Relaxed structures: Co3GaSnS2

In Co3GaSnS2, one Ga atom in 4 was replaced by Al, Zn or Pb. All runs used one cell of 28 atoms, in which the atoms and the lattice relaxed.

Al substituting for Ga in Co3GaSnS2 (R-3m), 1 in 4, relaxed in PBEsol (VASP):
{"group": "R-3m", "cell": {"a": 10.378, "c": 12.791}, "sites": [["Al", "3b", 0, 0, 0.5], ["Co", "18f", 0, 0.2506, 0], ["Co", "18h", 0.0829, 0.1659, 0.6673], ["Ga", "9d", 0, 0.5, 0.5], ["S", "6c", 0, 0, 0.2155], ["S", "18h", 0.0016, 0.5008, 0.2165], ["Sn", "3a", 0, 0, 0], ["Sn", "9e", 0, 0.5, 0]]}

Zn substituting for Ga in Co3GaSnS2 (R-3m), 1 in 4, relaxed in PBEsol (VASP):
{"group": "R-3m", "cell": {"a": 10.377, "c": 12.819}, "sites": [["Co", "18f", 0, 0.25, 0], ["Co", "18h", 0.0842, 0.1683, 0.6726], ["Ga", "9d", 0, 0.5, 0.5], ["S", "6c", 0, 0, 0.2131], ["S", "18h", 0.0043, 0.5022, 0.2177], ["Sn", "3a", 0, 0, 0], ["Sn", "9e", 0, 0.5, 0], ["Zn", "3b", 0, 0, 0.5]]}

Pb substituting for Ga in Co3GaSnS2 (R-3m), 1 in 4, spin-polarized, relaxed in PBEsol (VASP):
{"group": "R-3m", "cell": {"a": 10.461, "c": 12.885}, "sites": [["Co", "18f", 0, 0.249, 0], ["Co", "18h", 0.0853, 0.1706, 0.6744], ["Ga", "9d", 0, 0.5, 0.5], ["Pb", "3b", 0, 0, 0.5], ["S", "6c", 0, 0, 0.2131], ["S", "18h", 0, 0.5, 0.2189], ["Sn", "3a", 0, 0, 0], ["Sn", "9e", 0, 0.5, 0]]}
